Relaxed structures: SrNbO3

In SrNbO3, a fraction x of the Sr atoms was replaced by Ba. Every composition used one cell of 15 atoms with 3 of these sites, and the atoms and the lattice relaxed.

SrNbO3 (R-3m), relaxed in PBEsol (Quantum ESPRESSO):
{"group": "R-3m", "cell": {"a": 5.682, "c": 6.962}, "sites": [["Nb", "3a", 0, 0, 0], ["O", "9d", 0, 0.5, 0.5], ["Sr", "3b", 0, 0, 0.5]]}

Ba2SrNb3O9 (P-3m1), relaxed in PBEsol (Quantum ESPRESSO):
{"group": "P-3m1", "cell": {"a": 5.742, "c": 7.025}, "sites": [["Ba", "2d", "1/3", "2/3", 0.6672], ["Nb", "1b", 0, 0, 0.5], ["Nb", "2d", "1/3", "2/3", 0.1655], ["O", "3e", 0, 0.5, 0], ["O", "6i", 0.1653, 0.3306, 0.33], ["Sr", "1a", 0, 0, 0]]}
